Tetragonal MoPdCo2Ge2 from first principles

This crystal was modelled from MoPdNi2Ge2 (P4mm; itself made from PdNiGe by substitution) by replacing Ni by Co.

How was it computed?
We optimised the atoms and lattice with plane-wave r2SCAN in VASP, keeping the symmetry. We then ran AM05 (VASP) on the result. For comparison we relaxed it with PBEsol (GPAW) and the machine-learned potential PET-OMat-S.

Computing times, on virtual CPUs of a shared Intel Xeon server
Method | k-points | One run
r2SCAN (VASP) | 10×10×6 | not given
r2SCAN (GPAW) | 10×10×6 | 3.6 min on 6 CPUs
PBEsol (GPAW) | 10×10×6 | 73 s on 8 CPUs
AM05 (VASP) | 10×10×6 | not given
PET-OMat-S | n/a | under 1 s on 1 CPU
PBEsol+DMFT (w2dynamics) | 10×10×6 | not given
One run is the wall time to compute the 6-atom cell from scratch, at fixed geometry with those k-points, plus any analysis of its bands, orbitals and charges, which differs between methods. DMFT's k-points and times are for primitive cells, which can have fewer atoms, and one run covers its bands and all the iterations of its loop.

The properties listed below are for a state with no moment on Co. The density of states is a broadened average over interpolated bands, and can be 20% or more from the value at the Fermi level itself. A review of the runs doubts the density of states, as the average over energy may be far from the value at the Fermi level itself, and can even change the other way.

What does the calculation predict?
Formation energy (eV/atom): r2SCAN gives −0.073, PBEsol gives −0.207, PET-OMat-S gives −0.145
Volume per atom (Å³): r2SCAN gives 13.49, PBEsol gives 13.34, PET-OMat-S gives 13.86
Bulk modulus (GPa): PET-OMat-S gives 173
Density of states within 0.4 eV of E_F (states/eV per atom): r2SCAN gives 0.89, PBEsol gives 1.05, AM05 gives 1.06

It has no band gap in r2SCAN, and the states at the Fermi level are mainly Co d and Mo d. Dynamical mean-field theory (PBEsol+DMFT in w2dynamics; U = 7.3 eV and J = 0.88 eV on Co d; U = 3.2 eV and J = 0.53 eV on Mo d; U = 5.1 eV and J = 0.7 eV on Pd d) describes the paramagnet at 600 K. Such results depend on U and J. The paramagnet is a Fermi liquid. It has a mass enhancement of 1.4 and no large unscreened d moment.

What is known of its stability?
At 0 K, PET-OMat-S finds no imaginary vibration in a supercell of 48 atoms.

Where are the atoms?
The crystal is tetragonal (P4mm). Its primitive cell in POSCAR format:
MoPdCo2Ge2
1.0
2.59 0 2.59
2.59 0 -2.59
0 6.0325 0
Co Ge Mo Pd
2 2 1 1
Direct
0.5 0 0.9934
0 0.5 0.9934
0.5 0.5 0.2486
0 0 0.7518
0.5 0.5 0.6672
0 0 0.3456